Trigonal Zr10AlIn6Sn from first principles

This crystal was built from Zr10AlPb6Sn (P-31m; itself made from Zr5AlPb3 by substitution) by replacing Pb by In.

r2SCAN: meta-GGA DFT (VASP), gave the structure
PBEsol: plane-wave DFT (GPAW), relaxed for itself
SevenNet-l3i5: machine-learned potential, relaxed for itself
TPSS: meta-GGA DFT (VASP), relaxed for itself

Computing times, on virtual CPUs of a shared Intel Xeon server
Method | k-points | One run
r2SCAN (VASP) | 4×4×5 | not given
r2SCAN (GPAW) | 4×4×5 | 10 min on 8 CPUs
PBEsol (GPAW) | 4×4×5 | 5.9 min on 8 CPUs
TPSS (VASP) | 4×4×5 | not given
SevenNet-l3i5 | n/a | under 1 s on 1 CPU
One run is the wall time to compute the 18-atom cell from scratch, at fixed geometry with those k-points, plus any analysis of its bands, orbitals and charges, which differs between methods.

The density of states is a broadened average over interpolated bands, and can be 20% or more from the value at the Fermi level itself.

The crystal is trigonal (P-31m). Its primitive cell in POSCAR format:
Zr10AlIn6Sn
1.0
4.4044 0 7.6286
4.4044 0 -7.6286
0 5.9468 0
Al Zr Sn In
1 10 1 6
Direct
0 0 0.5
0.3333 0.6667 0.5
0.6667 0.3333 0.5
0.6667 0.3333 0
0.3333 0.6667 0
0.7275 0 0.2632
0 0.7275 0.2632
0.2725 0.2725 0.2632
0.2725 0 0.7368
0 0.2725 0.7368
0.7275 0.7275 0.7368
0 0 0
0.3839 0 0.2436
0 0.3839 0.2436
0.6161 0.6161 0.2436
0.6161 0 0.7564
0 0.6161 0.7564
0.3839 0.3839 0.7564

At 0 K, SevenNet-l3i5 finds no imaginary vibration in a supercell of 36 atoms.

Method | Formation energy (eV/atom) | Volume per atom (Å³) | Bulk modulus (GPa) | Density of states within 0.4 eV of E_F (states/eV per atom)
r2SCAN | −0.422 | 22.20 | n/a | 0.91
PBEsol | −0.403 | 21.34 | n/a | 0.97
SevenNet-l3i5 | −0.352 | 22.33 | 96 | n/a
TPSS | −0.375 | 21.87 | n/a | 0.97

It has no band gap in r2SCAN, and the states at the Fermi level are mainly Zr d.